Relaxed structures: Cs2LuAgI6

Shear strain was applied to Cs2LuAgI6 between [110] and [001]. The strain is the decrease of the right angle between them, in hundredths of a radian. Only the atoms relaxed in the strained cells.

Cs2LuAgI6 (Fm-3m), +0.75% shear strain between [110] and [001], relaxed in PBEsol (GPAW):
{"group": "C2/m", "cell": {"a": 14.403, "b": 8.345, "c": 8.345, "beta": 124.98}, "sites": [["Ag", "2a", 0, 0, 0], ["Cs", "4i", 0.25, 0, 0.7505], ["I", "4i", 0.2491, 0.5, 0.7485], ["I", "8j", 0.0003, 0.2509, 0.2512], ["Lu", "2d", 0, 0.5, 0.5]]}

Cs2LuAgI6 (Fm-3m), +1.5% shear strain between [110] and [001], relaxed in PBEsol (GPAW):
{"group": "C2/m", "cell": {"a": 14.352, "b": 8.345, "c": 8.345, "beta": 124.69}, "sites": [["Ag", "2a", 0, 0, 0], ["Cs", "4i", 0.25, 0, 0.7509], ["I", "4i", 0.2491, 0.5, 0.7479], ["I", "8j", 0.0006, 0.2509, 0.2515], ["Lu", "2d", 0, 0.5, 0.5]]}

Cs2LuAgI6 (Fm-3m), +2.25% shear strain between [110] and [001], relaxed in PBEsol (GPAW):
{"group": "C2/m", "cell": {"a": 14.301, "b": 8.345, "c": 8.346, "beta": 124.4}, "sites": [["Ag", "2a", 0, 0, 0], ["Cs", "4i", 0.2499, 0, 0.7513], ["I", "4i", 0.2491, 0.5, 0.7473], ["I", "8j", 0.0009, 0.2509, 0.2518], ["Lu", "2d", 0, 0.5, 0.5]]}
